Relaxed structures: K2CO3

One point defect at a time was put into K2CO3: C vacancy; O vacancy (site 3 of 3); K vacancy (12-fold site). The perfect cell has 24 atoms. Its lattice was held, and the atoms relaxed.

K2CO3 (P21/c), relaxed in r2SCAN:
{"group": "P2_1/c", "cell": {"a": 5.633, "b": 9.781, "c": 6.849, "beta": 99.41}, "sites": [["C", "4e", 0.252, 0.5829, 0.7479], ["K", "4e", 0.2364, 0.2355, 0.4701], ["K", "4e", 0.2595, 0.5823, 0.296], ["O", "4e", 0.0848, 0.6375, 0.8301], ["O", "4e", 0.2351, 0.0432, 0.1902], ["O", "4e", 0.437, 0.6539, 0.7196]]}

K2CO3 (P21/c), relaxed in PBEsol:
{"group": "P2_1/c", "cell": {"a": 5.618, "b": 9.659, "c": 7.003, "beta": 98.14}, "sites": [["C", "4e", 0.2489, 0.584, 0.7425], ["K", "4e", 0.2398, 0.2303, 0.4727], ["K", "4e", 0.2603, 0.5816, 0.3098], ["O", "4e", 0.0728, 0.64, 0.815], ["O", "4e", 0.2362, 0.0444, 0.1871], ["O", "4e", 0.4384, 0.6559, 0.7212]]}

A neutral C vacancy in K2CO3 (P21/c), 24-atom cell, relaxed in r2SCAN:
23
Lattice="-5.6325 0 0.0332 1.0805 0 -6.7629 0 -9.7812 0" pbc="T T T"
K -0.252 -7.3 -6.571
O -2.365 -8.463 -5.453
O 0.461 -3.469 -5.529
K -0.572 -0.752 -5.354
C -0.608 -4.038 -5.082
O -1.684 -3.34 -4.891
K -3.441 -5.824 -4.801
O -0.613 -5.299 -4.799
O -3.25 -9.294 -4.64
O -4.483 -8.579 -4.349
K -3.679 -2.206 -3.556
K -0.962 -7.618 -3.271
O -3.969 -4.476 -2.188
O -0.147 -1.485 -2.189
K -1.15 -4.164 -2.108
O -2.869 -6.394 -1.891
C -3.952 -5.7 -1.76
C -1.15 -0.904 -1.621
K -3.951 -8.925 -1.497
O -2.241 -1.561 -1.393
O -1.065 -9.452 -1.25
O -5.006 -6.214 -1.226
K -4.262 -2.737 -0.241

A neutral C vacancy in K2CO3 (P21/c), 24-atom cell, relaxed in PBEsol:
23
Lattice="-5.6175 0 -0.0184 1.0147 0 -6.9293 0 -9.6589 0" pbc="T T T"
K -0.332 -7.138 -6.773
O -2.347 -8.287 -5.582
O 0.451 -3.372 -5.55
K -0.659 -0.745 -5.629
O -3.403 -9.241 -5.281
C -0.637 -3.958 -5.165
O -1.729 -3.268 -5.007
O -0.644 -5.229 -4.905
K -3.459 -5.76 -4.836
O -4.534 -8.57 -4.677
K -3.723 -2.076 -3.637
K -0.888 -7.558 -3.364
O -3.954 -4.415 -2.302
K -1.156 -4.103 -2.254
O -2.871 -6.349 -1.987
O -0.108 -1.492 -2.04
C -3.952 -5.644 -1.875
C -1.169 -0.893 -1.612
O -5.027 -6.153 -1.366
O -2.273 -1.557 -1.44
O -1.137 -9.291 -1.317
K -3.999 -8.81 -1.26
K -4.232 -2.809 -0.252

A neutral O vacancy (site 3 of 3) in K2CO3 (P21/c), 24-atom cell, relaxed in r2SCAN:
23
Lattice="-5.6325 0 0.0332 1.0805 0 -6.7629 0 -9.7812 0" pbc="T T T"
K -0.258 -7.25 -6.558
O 0.415 -3.564 -5.564
O -3.311 -0.306 -5.455
K -0.598 -0.832 -5.359
C -0.638 -4.108 -5.054
C -3.232 -8.878 -4.98
O -1.708 -3.411 -4.861
K -3.457 -5.696 -4.71
O -0.628 -5.358 -4.712
O -4.336 -8.375 -4.508
K -3.711 -2.267 -3.562
K -0.883 -7.53 -3.209
O -0.148 -1.344 -2.257
O -3.996 -4.469 -2.064
K -1.155 -4.107 -1.993
O -2.864 -6.378 -1.83
C -3.955 -5.702 -1.674
C -1.176 -0.829 -1.672
K -3.982 -8.982 -1.437
O -2.227 -1.545 -1.444
O -1.158 -9.377 -1.286
O -4.998 -6.258 -1.155
K -4.298 -2.552 -0.162

A neutral O vacancy (site 3 of 3) in K2CO3 (P21/c), 24-atom cell, relaxed in PBEsol:
23
Lattice="-5.6175 0 -0.0184 1.0147 0 -6.9293 0 -9.6589 0" pbc="T T T"
K -0.331 -7.099 -6.762
O 0.408 -3.499 -5.605
K -0.643 -0.819 -5.601
O -3.335 -0.314 -5.64
C -3.283 -8.754 -5.182
C -0.673 -4.047 -5.155
O -1.753 -3.346 -5.007
O -4.403 -8.242 -4.766
K -3.501 -5.62 -4.774
O -0.68 -5.303 -4.821
K -3.722 -2.189 -3.664
K -0.923 -7.488 -3.319
O -3.995 -4.398 -2.177
K -1.161 -4.06 -2.155
O -0.114 -1.349 -2.201
O -2.871 -6.317 -1.902
C -3.973 -5.64 -1.799
C -1.178 -0.828 -1.681
O -2.243 -1.546 -1.506
K -3.998 -8.872 -1.405
O -1.181 -9.245 -1.305
O -5.047 -6.202 -1.348
K -4.269 -2.576 -0.186

A neutral K vacancy (12-fold site) in K2CO3 (P21/c), 24-atom cell, spin-polarized, relaxed in r2SCAN:
23
Lattice="-5.6325 0 0.0332 1.0805 0 -6.7629 0 -9.7812 0" pbc="T T T"
K -0.478 -7.289 -6.666
O 0.451 -3.511 -5.482
K -0.593 -0.815 -5.364
O -3.379 -0.408 -5.301
C -0.612 -4.095 -5.055
C -3.369 -8.931 -5.044
O -2.253 -8.301 -4.989
O -1.723 -3.446 -4.965
O -4.472 -8.314 -4.834
K -3.414 -5.706 -4.83
O -0.573 -5.333 -4.687
K -3.63 -2.222 -3.493
K -0.581 -7.616 -3.039
O -0.32 -1.38 -2.56
O -4.002 -4.344 -2.055
K -1.15 -4.158 -2.072
O -2.928 -6.283 -1.955
C -3.963 -5.579 -1.671
C -1.164 -0.933 -1.696
O -2.106 -1.708 -1.285
O -1.058 -9.538 -1.224
O -4.961 -6.073 -1.03
K -4.385 -2.408 -0.199

A neutral K vacancy (12-fold site) in K2CO3 (P21/c), 24-atom cell, spin-polarized, relaxed in PBEsol:
23
Lattice="-5.6175 0 -0.0184 1.0147 0 -6.9293 0 -9.6589 0" pbc="T T T"
K -0.515 -7.183 -6.843
O 0.44 -3.441 -5.518
K -0.633 -0.806 -5.542
O -3.419 -0.421 -5.477
C -3.411 -8.817 -5.221
C -0.643 -4.04 -5.159
O -2.291 -8.185 -5.148
O -1.767 -3.4 -5.115
O -4.52 -8.195 -5.026
K -3.448 -5.632 -4.896
O -0.612 -5.287 -4.805
K -3.642 -2.134 -3.577
K -0.649 -7.587 -3.149
O -0.39 -1.32 -2.687
O -4.006 -4.267 -2.157
K -1.155 -4.105 -2.236
O -2.912 -6.199 -1.988
C -3.978 -5.509 -1.776
C -1.187 -0.921 -1.751
O -2.098 -1.73 -1.317
O -1.071 -9.416 -1.24
O -5.017 -6.019 -1.215
K -4.345 -2.424 -0.195
